Relaxed structures: MnB2

In MnB2, every B atom was replaced by C or P. Each began in the structure of MnB2, and the atoms and the lattice relaxed within its symmetry.

MnB2 (P6/mmm), spin-polarized, relaxed in optB88-vdW (VASP):
{"group": "P6/mmm", "cell": {"a": 2.99, "c": 2.984}, "sites": [["B", "2d", "1/3", "2/3", 0.5], ["Mn", "1a", 0, 0, 0]]}

MnB2 (P6/mmm), spin-polarized, relaxed in MS0 (VASP):
{"group": "P6/mmm", "cell": {"a": 2.988, "c": 3.004}, "sites": [["B", "2d", "1/3", "2/3", 0.5], ["Mn", "1a", 0, 0, 0]]}

MnP2 (P6/mmm), spin-polarized, not the ground state, unstable to distortion according to a learned potential, relaxed in PBEsol (GPAW):
{"group": "P6/mmm", "cell": {"a": 4.249, "c": 2.484}, "sites": [["Mn", "1a", 0, 0, 0], ["P", "2d", "1/3", "2/3", 0.5]]}

MnP2 (P6/mmm), spin-polarized, not the ground state, unstable to distortion according to a learned potential, relaxed in optB88-vdW (VASP) (doubtful):
{"group": "P6/mmm", "cell": {"a": 4.378, "c": 5.324}, "sites": [["Mn", "1a", 0, 0, 0], ["Mn", "1b", 0, 0, 0.5], ["P", "4h", "1/3", "2/3", 0.2878]]}

MnP2 (P6/mmm), spin-polarized, not the ground state, unstable to distortion according to a learned potential, relaxed in MS0 (VASP) (doubtful):
{"group": "P6/mmm", "cell": {"a": 4.513, "c": 5.365}, "sites": [["Mn", "1a", 0, 0, 0], ["Mn", "1b", 0, 0, 0.5], ["P", "4h", "1/3", "2/3", 0.3009]]}
